Relaxed structures from a DFT study of a vacancy on O's site in Ga2O3 (C2/m); fourfold O site

They can include metastable forms, forms that only their symmetry keeps from distorting, and reference structures, such as a clean host or a free molecule. Many lattices were held, and may come from another functional.

A supercell with the defect (36 Ga and 53 O atoms, charge +2), relaxed in r2SCAN:
89
Lattice="0 9.1397 0 7.5287 4.5699 -5.651 -10.8849 0 -5.6579" pbc="T T T"
O -3.639 6.133 -10.042
O -3.637 12.147 -10.044
O -3.618 9.139 -9.938
Ga -2.623 7.607 -9.642
Ga -2.623 10.672 -9.643
O -5.546 4.569 -9.08
Ga -3.488 4.57 -9.143
O 0.19 6.04 -9.126
O -5.937 7.625 -9.106
O 0.174 9.14 -9.076
O -5.935 10.655 -9.106
O 0.19 12.24 -9.125
O -2.192 7.599 -7.858
O -2.192 10.678 -7.859
O -2.285 4.569 -7.806
Ga 0.672 6.079 -7.325
Ga -5.458 7.632 -7.33
Ga 0.682 9.14 -7.3
Ga -5.458 10.646 -7.33
Ga 0.672 12.201 -7.324
Ga -5.511 4.569 -7.199
O 1.699 4.571 -7.066
O -4.479 3.042 -7.03
O -4.479 6.096 -7.03
O 1.67 7.604 -7.042
O -4.459 9.139 -7.012
O 1.67 10.677 -7.041
Ga -8.63 1.659 -6.872
Ga -8.629 7.477 -6.872
Ga -8.692 4.568 -6.699
Ga 3.619 4.57 -6.737
Ga 3.583 7.629 -6.716
Ga -2.532 9.139 -6.714
Ga 3.584 10.651 -6.715
Ga -2.538 3.027 -6.638
Ga -2.538 6.11 -6.637
O -6.861 1.433 -6.015
O -0.649 3.057 -6.005
O -6.833 4.569 -5.957
O 5.515 4.57 -6.024
O -0.648 6.081 -6.005
O 5.49 7.64 -6.027
O -6.86 7.703 -6.014
O -0.649 9.139 -5.993
O 5.491 10.639 -6.027
O -8.834 3.02 -5.339
O -2.73 4.569 -5.256
O -8.834 6.118 -5.339
O 3.455 6.067 -5.303
O -2.69 7.61 -5.297
O 3.433 9.139 -5.298
O -2.69 10.669 -5.297
O 3.455 12.212 -5.303
Ga 5.317 6.159 -4.683
Ga 5.318 12.121 -4.684
Ga -6.989 3.036 -4.562
Ga -0.836 4.57 -4.59
Ga -6.989 6.103 -4.562
Ga -0.8 7.624 -4.596
Ga -6.756 9.139 -4.565
Ga 5.348 9.14 -4.611
Ga -0.8 10.655 -4.596
O -5.075 3.028 -4.293
O 1.078 4.568 -4.305
O -5.075 6.111 -4.293
O 1.117 7.615 -4.25
O -4.934 9.139 -4.264
O 1.117 10.661 -4.25
Ga -3.992 1.557 -3.973
Ga 2.083 3.064 -4.048
Ga -4.096 4.569 -3.983
Ga 2.083 6.073 -4.048
Ga -3.992 7.582 -3.972
Ga 2.111 9.138 -3.985
O -1.162 3.035 -3.44
O -1.163 6.105 -3.441
O -1.145 9.14 -3.425
O 2.668 3.129 -2.288
O 2.668 6.006 -2.288
O -3.553 1.543 -2.201
O -3.605 4.57 -2.219
O -3.552 7.596 -2.201
O 2.514 9.138 -2.145
Ga -0.692 3.044 -1.671
Ga -0.692 6.095 -1.672
Ga -0.646 9.139 -1.654
O 0.358 1.535 -1.376
O 0.316 4.57 -1.4
O 0.359 7.604 -1.377

A supercell with the defect (64 Ga and 95 O atoms, charge +2), relaxed in r2SCAN:
159
Lattice="0 -12.1863 0 10.8849 0 5.6579 -2.7817 -6.0931 11.3065" pbc="T T T"
O -0.285 -10.633 1.267
O -0.285 -1.552 1.267
O -0.273 -7.632 1.366
O -0.273 -4.553 1.367
Ga 0.738 -9.157 1.657
Ga 0.692 -6.092 1.671
Ga 0.737 -3.028 1.657
Ga -0.157 -12.186 2.195
O 3.563 -10.712 2.169
O 3.552 -7.632 2.212
O 3.552 -4.557 2.213
O 3.563 -1.478 2.17
O 1.179 -9.157 3.438
O 1.174 -6.092 3.446
O 1.179 -3.027 3.438
O 1.105 -12.185 3.482
Ga 4.031 -10.671 3.972
Ga 4.033 -7.618 3.993
Ga 4.033 -4.568 3.993
Ga 4.031 -1.516 3.972
O 5.045 -12.186 4.242
O 5.026 -9.15 4.262
O 5.027 -6.093 4.275
O 5.026 -3.037 4.262
Ga 6.951 -12.186 4.606
Ga 6.934 -9.119 4.599
Ga 0.82 -7.619 4.591
Ga 6.945 -6.093 4.602
Ga 0.821 -4.566 4.591
Ga 6.935 -3.067 4.599
Ga 0.832 -13.721 4.655
Ga 0.833 -10.649 4.654
O 2.713 -13.7 5.294
O 8.856 -12.186 5.291
O 2.713 -10.672 5.293
O 8.839 -9.118 5.278
O 2.699 -7.62 5.307
O 8.847 -6.093 5.303
O 2.699 -4.566 5.307
O 8.839 -3.067 5.278
O 0.647 -12.186 6.041
O 6.793 -10.685 6.036
O 0.655 -9.148 5.993
O 6.786 -7.616 6.006
O 0.645 -6.093 6.017
O 6.786 -4.57 6.006
O 0.654 -3.038 5.993
O 6.793 -1.501 6.036
Ga 8.666 -10.594 6.626
Ga 8.666 -1.591 6.627
Ga 2.547 -12.186 6.712
Ga 2.547 -9.131 6.712
Ga 8.69 -7.603 6.702
Ga 2.535 -6.094 6.701
Ga 8.69 -4.582 6.703
Ga 2.546 -3.056 6.712
O -1.711 -13.69 6.995
O 4.455 -12.186 7.023
O -1.711 -10.684 6.995
O 4.453 -9.13 7.035
O 4.443 -6.093 7.047
O 4.453 -3.056 7.035
O -1.671 -7.622 7.064
O -1.671 -4.566 7.063
Ga -0.706 -15.201 7.257
Ga 5.432 -13.714 7.33
Ga -0.698 -12.187 7.334
Ga 5.432 -10.658 7.33
Ga -0.705 -9.173 7.256
Ga 5.456 -7.61 7.324
Ga -0.679 -6.094 7.325
Ga 5.456 -4.576 7.324
O 2.199 -13.717 7.857
O 8.674 -12.186 7.895
O 2.199 -10.656 7.857
O 8.319 -9.134 7.851
O 2.151 -7.609 7.876
O 8.341 -6.093 7.868
O 2.151 -4.578 7.876
O 8.319 -3.052 7.852
O -0.168 -15.147 9.022
O -0.168 -9.227 9.022
O 5.931 -13.695 9.104
O -0.199 -12.187 9.097
O 5.931 -10.677 9.104
O 5.922 -7.617 9.103
O 5.922 -4.569 9.103
O -0.293 -6.094 9.171
Ga 2.64 -13.718 9.638
Ga 2.64 -10.655 9.638
Ga 8.784 -9.138 9.629
Ga 2.658 -7.605 9.642
Ga 8.81 -6.093 9.646
Ga 2.658 -4.582 9.641
Ga 8.784 -3.047 9.629
Ga 8.722 -12.185 9.786
O -2.445 -16.749 9.935
O 3.636 -15.244 9.944
O 9.792 -13.694 9.897
O 3.624 -12.187 9.929
O 9.792 -10.677 9.897
O 3.636 -9.13 9.944
O -2.445 -7.624 9.935
O 9.792 -7.626 9.94
O 9.792 -4.559 9.941
O 3.651 -6.093 9.962
Ga -0.543 -16.613 10.097
Ga -0.543 -7.761 10.097
Ga 5.567 -15.232 10.26
Ga -0.569 -13.678 10.262
Ga 5.512 -12.186 10.274
Ga -0.569 -10.697 10.262
Ga 5.567 -9.14 10.26
Ga 5.579 -6.093 10.261
O 1.244 -16.848 10.943
O 1.244 -7.526 10.943
O 7.463 -15.221 10.955
O 1.31 -13.728 10.958
O 7.384 -12.186 10.999
O 1.311 -10.646 10.958
O 7.463 -9.151 10.955
O 7.475 -6.093 10.96
O -0.727 -15.264 11.62
O -0.728 -9.11 11.62
O 5.369 -13.721 11.67
O -0.741 -12.187 11.665
O 5.369 -10.652 11.67
O 5.424 -7.623 11.661
O 5.424 -4.564 11.661
Ga 1.14 -15.236 12.362
Ga 7.246 -13.717 12.387
Ga 1.135 -12.188 12.372
Ga 7.246 -10.656 12.388
Ga 1.14 -9.14 12.362
Ga 7.305 -7.612 12.351
Ga 1.357 -6.095 12.395
Ga 7.305 -4.575 12.351
O 3.048 -15.261 12.683
O 3.034 -12.187 12.68
O 3.048 -9.113 12.684
O 3.182 -6.094 12.701
Ga 4.132 -16.726 12.996
Ga 4.022 -13.713 12.971
Ga 4.022 -10.661 12.971
Ga 4.132 -7.648 12.997
O 6.93 -15.25 13.525
O 6.908 -12.187 13.537
O 6.93 -9.124 13.526
O 6.953 -6.094 13.529
O 4.508 -13.705 14.742
O 4.508 -10.667 14.743
O 4.541 -16.743 14.779
O 4.541 -7.629 14.78
Ga 7.409 -15.23 15.296
Ga 7.402 -12.187 15.305
Ga 7.409 -9.143 15.297
Ga 7.435 -6.094 15.306
O 8.413 -13.71 15.572
O 8.413 -10.663 15.572

A supercell with the defect (36 Ga and 53 O atoms, charge +2), relaxed in HSE06:
89
Lattice="0 9.1259 0 7.529 4.563 -5.6313 -10.8985 0 -5.6559" pbc="T T T"
O -3.662 6.123 -10.017
O -3.66 12.129 -10.019
O -3.634 9.125 -9.926
Ga -2.65 7.594 -9.63
Ga -2.65 10.657 -9.631
O -5.559 4.562 -9.06
Ga -3.513 4.563 -9.131
O 0.2 6.029 -9.104
O -5.938 7.614 -9.089
O 0.182 9.126 -9.052
O -5.937 10.638 -9.089
O 0.201 12.223 -9.104
O -2.226 7.589 -7.851
O -2.226 10.662 -7.851
O -2.326 4.562 -7.793
Ga 0.671 6.07 -7.306
Ga -5.467 7.621 -7.318
Ga 0.68 9.127 -7.279
Ga -5.467 10.63 -7.318
Ga 0.671 12.183 -7.306
Ga -5.518 4.562 -7.18
O -4.499 3.036 -7.012
O 1.689 4.564 -7.048
O -4.499 6.089 -7.012
O 1.659 7.593 -7.022
O -4.477 9.126 -6.999
O 1.659 10.661 -7.022
Ga -8.648 1.658 -6.874
Ga -8.648 7.467 -6.874
Ga -8.713 4.563 -6.695
Ga 3.612 4.563 -6.725
Ga 3.575 7.618 -6.704
Ga -2.545 9.125 -6.71
Ga 3.575 10.634 -6.704
Ga -2.549 3.022 -6.63
Ga -2.549 6.103 -6.63
O -6.88 1.429 -6.019
O -0.66 3.053 -6.006
O -6.852 4.563 -5.963
O 5.509 4.563 -6.015
O -0.66 6.073 -6.006
O 5.484 7.627 -6.019
O -6.879 7.696 -6.019
O -0.661 9.126 -5.991
O 5.485 10.625 -6.019
O -8.848 3.013 -5.327
O -8.848 6.112 -5.327
O 3.451 6.058 -5.282
O -2.698 7.596 -5.281
O 3.429 9.125 -5.278
O -2.698 10.656 -5.281
O 3.451 12.193 -5.282
O -2.738 4.563 -5.239
Ga 5.309 6.152 -4.669
Ga 5.31 12.1 -4.669
Ga -7.003 3.033 -4.555
Ga -0.842 4.563 -4.581
Ga -7.003 6.093 -4.555
Ga -0.806 7.612 -4.585
Ga -6.756 9.126 -4.563
Ga 5.343 9.126 -4.593
Ga -0.806 10.639 -4.585
O -5.085 3.025 -4.292
O 1.075 4.562 -4.305
O -5.085 6.1 -4.292
O -4.941 9.125 -4.266
O 1.115 7.604 -4.248
O 1.115 10.647 -4.248
Ga -4.009 1.556 -3.975
Ga 2.071 3.061 -4.045
Ga -4.112 4.563 -3.984
Ga 2.071 6.064 -4.045
Ga -4.009 7.569 -3.975
Ga 2.097 9.125 -3.982
O -1.147 3.031 -3.432
O -1.147 6.095 -3.432
O -1.129 9.126 -3.416
O 2.638 3.124 -2.286
O 2.639 6.001 -2.286
O -3.58 1.541 -2.207
O -3.631 4.563 -2.224
O -3.58 7.585 -2.207
O 2.49 9.126 -2.145
Ga -0.689 3.039 -1.666
Ga -0.689 6.087 -1.666
Ga -0.643 9.126 -1.647
O 0.353 1.534 -1.365
O 0.309 4.563 -1.391
O 0.353 7.593 -1.366

A supercell with the defect (36 Ga and 53 O atoms, charge +2), relaxed in PBEsol:
89
Lattice="0 9.148 0 7.5225 4.574 -5.6366 -10.8866 0 -5.6577" pbc="T T T"
O -3.65 6.134 -10.035
O -3.647 12.163 -10.037
O -3.631 9.147 -9.926
Ga -2.643 7.612 -9.63
Ga -2.643 10.684 -9.63
O -5.562 4.573 -9.07
Ga -3.502 4.574 -9.126
O 0.174 6.044 -9.111
O -5.959 7.634 -9.097
O 0.156 9.149 -9.062
O -5.957 10.665 -9.098
O 0.174 12.254 -9.11
O -2.195 7.605 -7.851
O -2.195 10.688 -7.852
O -2.288 4.573 -7.801
Ga 0.668 6.085 -7.314
Ga -5.465 7.639 -7.326
Ga 0.676 9.149 -7.29
Ga -5.465 10.656 -7.326
Ga 0.668 12.213 -7.314
Ga -5.518 4.573 -7.187
O 1.691 4.575 -7.058
O -4.487 3.044 -7.029
O -4.488 6.103 -7.029
O 1.66 7.611 -7.033
O -4.469 9.148 -7.008
O 1.66 10.686 -7.033
Ga -8.637 1.661 -6.874
Ga -8.636 7.485 -6.875
Ga -8.703 4.573 -6.697
Ga 3.612 4.573 -6.731
Ga 3.574 7.635 -6.708
Ga -2.54 9.147 -6.713
Ga 3.574 10.66 -6.708
Ga -2.544 3.031 -6.634
Ga -2.545 6.115 -6.634
O -6.868 1.436 -6.01
O -0.655 3.061 -5.998
O -6.843 4.574 -5.951
O 5.506 4.574 -6.013
O -0.655 6.086 -5.998
O 5.481 7.647 -6.015
O -6.867 7.709 -6.01
O -0.656 9.148 -5.986
O 5.482 10.648 -6.015
O -8.843 3.021 -5.338
O -2.738 4.574 -5.252
O -8.843 6.126 -5.338
O 3.445 6.072 -5.296
O -2.697 7.618 -5.294
O 3.423 9.148 -5.29
O -2.697 10.679 -5.294
O 3.445 12.223 -5.296
Ga 5.306 6.166 -4.671
Ga 5.307 12.131 -4.672
Ga -6.997 3.038 -4.556
Ga -0.844 4.574 -4.581
Ga -6.997 6.111 -4.556
Ga -0.806 7.631 -4.588
Ga -6.758 9.148 -4.56
Ga 5.336 9.148 -4.596
Ga -0.806 10.666 -4.587
O -5.08 3.031 -4.295
O 1.072 4.573 -4.298
O -5.08 6.116 -4.294
O -4.937 9.147 -4.264
O 1.111 7.622 -4.243
O 1.111 10.672 -4.243
Ga -4.001 1.559 -3.972
Ga 2.074 3.067 -4.041
Ga -4.106 4.573 -3.982
Ga 2.073 6.079 -4.041
Ga -4.001 7.587 -3.972
Ga 2.1 9.147 -3.978
O -1.175 3.038 -3.437
O -1.176 6.111 -3.437
O -1.156 9.149 -3.422
O 2.669 3.134 -2.283
O 2.669 6.012 -2.283
O -3.55 1.544 -2.205
O -3.603 4.573 -2.221
O -3.549 7.602 -2.204
O 2.513 9.148 -2.142
Ga -0.694 3.047 -1.672
Ga -0.694 6.102 -1.672
Ga -0.647 9.148 -1.654
O 0.353 1.537 -1.375
O 0.308 4.574 -1.399
O 0.354 7.611 -1.377
